Relaxed structures: Sc5CuZn4

Films of Sc5CuZn4 were cut with (110) or (101) faces. Each has the bulk's composition, and bare surfaces. Indices refer to the conventional cell of the ordered crystal (P4/mmm). On the cubic axes of the simpler crystal in which Cu and Zn aren't told apart, (110) is of the type {110} and (101) is of the type {510}. The in-plane lattice was held at the bulk's, and all atoms relaxed.

Sc5CuZn4 (P4/mmm), relaxed in PBEsol:
{"group": "P4/mmm", "cell": {"a": 3.279, "c": 16.455}, "sites": [["Cu", "1d", 0.5, 0.5, 0.5], ["Sc", "1a", 0, 0, 0], ["Sc", "2g", 0, 0, 0.2019], ["Sc", "2g", 0, 0, 0.4049], ["Zn", "2h", 0.5, 0.5, 0.1015], ["Zn", "2h", 0.5, 0.5, 0.3023]]}

The (110) surface of Sc5CuZn4 (P4/mmm), 9.3 Å film, relaxed in r2SCAN:
40
Lattice="16.6182 0 0 0 4.6763 0 0 0 19.9567" pbc="T T F"
Sc 0 2.338 6.409
Sc 3.347 2.338 6.406
Sc 13.271 2.338 6.406
Sc 6.709 2.338 6.477
Sc 9.909 2.338 6.477
Zn 1.667 0 6.555
Zn 5.024 0 6.582
Zn 11.594 0 6.582
Zn 14.951 0 6.555
Cu 8.309 0 6.773
Cu 8.309 2.338 8.606
Zn 1.669 2.338 8.726
Zn 4.983 2.338 8.725
Zn 11.636 2.338 8.725
Zn 14.949 2.338 8.726
Sc 0 0 8.866
Sc 3.326 0 8.852
Sc 6.716 0 8.868
Sc 9.903 0 8.868
Sc 13.293 0 8.852
Sc 0 2.338 11.091
Sc 3.326 2.338 11.104
Sc 6.716 2.338 11.089
Sc 9.903 2.338 11.089
Sc 13.293 2.338 11.104
Zn 1.669 0 11.231
Zn 4.983 0 11.232
Zn 11.636 0 11.232
Zn 14.949 0 11.231
Cu 8.309 0 11.35
Cu 8.309 2.338 13.183
Zn 1.667 2.338 13.401
Zn 5.024 2.338 13.375
Zn 11.594 2.338 13.375
Zn 14.951 2.338 13.401
Sc 0 0 13.548
Sc 6.709 0 13.479
Sc 9.909 0 13.479
Sc 3.347 0 13.55
Sc 13.271 0 13.55

The (110) surface of Sc5CuZn4 (P4/mmm), 9.3 Å film, relaxed in PBEsol:
40
Lattice="16.4552 0 0 0 4.6374 0 0 0 19.9567" pbc="T T F"
Sc 0 2.319 6.436
Sc 3.314 2.319 6.44
Sc 13.141 2.319 6.44
Sc 6.645 2.319 6.502
Sc 9.81 2.319 6.502
Zn 1.648 0 6.598
Zn 4.972 0 6.622
Zn 11.483 0 6.622
Zn 14.807 0 6.598
Cu 8.228 0 6.801
Cu 8.228 2.319 8.618
Zn 1.651 2.319 8.729
Zn 4.933 2.319 8.733
Zn 11.522 2.319 8.733
Zn 14.804 2.319 8.729
Sc 0 0 8.88
Sc 3.293 0 8.87
Sc 6.646 0 8.88
Sc 9.809 0 8.88
Sc 13.162 0 8.87
Sc 0 2.319 11.076
Sc 3.293 2.319 11.087
Sc 6.646 2.319 11.077
Sc 9.809 2.319 11.077
Sc 13.162 2.319 11.087
Zn 1.651 0 11.227
Zn 4.933 0 11.224
Zn 11.522 0 11.224
Zn 14.804 0 11.227
Cu 8.228 0 11.338
Cu 8.228 2.319 13.155
Zn 4.972 2.319 13.335
Zn 11.483 2.319 13.335
Zn 1.648 2.319 13.359
Zn 14.807 2.319 13.359
Sc 0 0 13.52
Sc 3.314 0 13.517
Sc 6.645 0 13.455
Sc 9.81 0 13.455
Sc 13.141 0 13.517

The (101) surface of Sc5CuZn4 (P4/mmm), 9.6 Å film, relaxed in r2SCAN:
30
Lattice="16.944 0 0 0 3.3067 0 0 0 22.0367" pbc="T T F"
Zn 1.444 1.653 6.395
Sc 9.472 0 6.78
Zn 4.398 1.653 7.016
Sc 12.849 0 7.276
Sc 16.291 0 7.686
Cu 8.02 1.653 8.23
Sc 2.571 0 8.279
Zn 10.937 1.653 8.506
Sc 5.966 0 8.87
Zn 14.362 1.653 8.973
Zn 0.614 1.653 9.638
Sc 9.105 0 9.994
Zn 3.881 1.653 10.202
Sc 12.393 0 10.417
Sc 15.649 0 11.018
Cu 7.177 1.653 11.018
Sc 1.962 0 11.62
Zn 10.474 1.653 11.835
Sc 5.25 0 12.042
Zn 13.741 1.653 12.399
Zn 16.937 1.653 13.064
Sc 8.389 0 13.166
Zn 3.418 1.653 13.53
Sc 11.784 0 13.757
Cu 6.335 1.653 13.807
Sc 15.008 0 14.35
Sc 1.506 0 14.761
Zn 9.957 1.653 15.021
Sc 4.883 0 15.256
Zn 12.911 1.653 15.641

The (101) surface of Sc5CuZn4 (P4/mmm), 9.6 Å film, relaxed in PBEsol:
30
Lattice="16.7788 0 0 0 3.2791 0 0 0 22.0367" pbc="T T F"
Zn 1.464 1.64 6.437
Sc 9.408 0 6.781
Zn 4.391 1.64 7.053
Sc 12.75 0 7.285
Sc 16.154 0 7.723
Cu 7.913 1.64 8.201
Sc 2.563 0 8.334
Zn 10.849 1.64 8.512
Sc 5.892 0 8.926
Zn 14.231 1.64 8.999
Zn 0.614 1.64 9.667
Sc 9.008 0 9.959
Zn 3.849 1.64 10.25
Sc 12.275 0 10.398
Sc 15.497 0 11.018
Cu 7.108 1.64 11.018
Sc 1.94 0 11.638
Zn 10.366 1.64 11.787
Sc 5.207 0 12.078
Zn 13.601 1.64 12.37
Zn 16.762 1.64 13.037
Sc 8.323 0 13.111
Zn 3.366 1.64 13.525
Sc 11.652 0 13.703
Cu 6.302 1.64 13.836
Sc 14.84 0 14.314
Sc 1.465 0 14.752
Zn 9.824 1.64 14.983
Sc 4.807 0 15.255
Zn 12.751 1.64 15.6
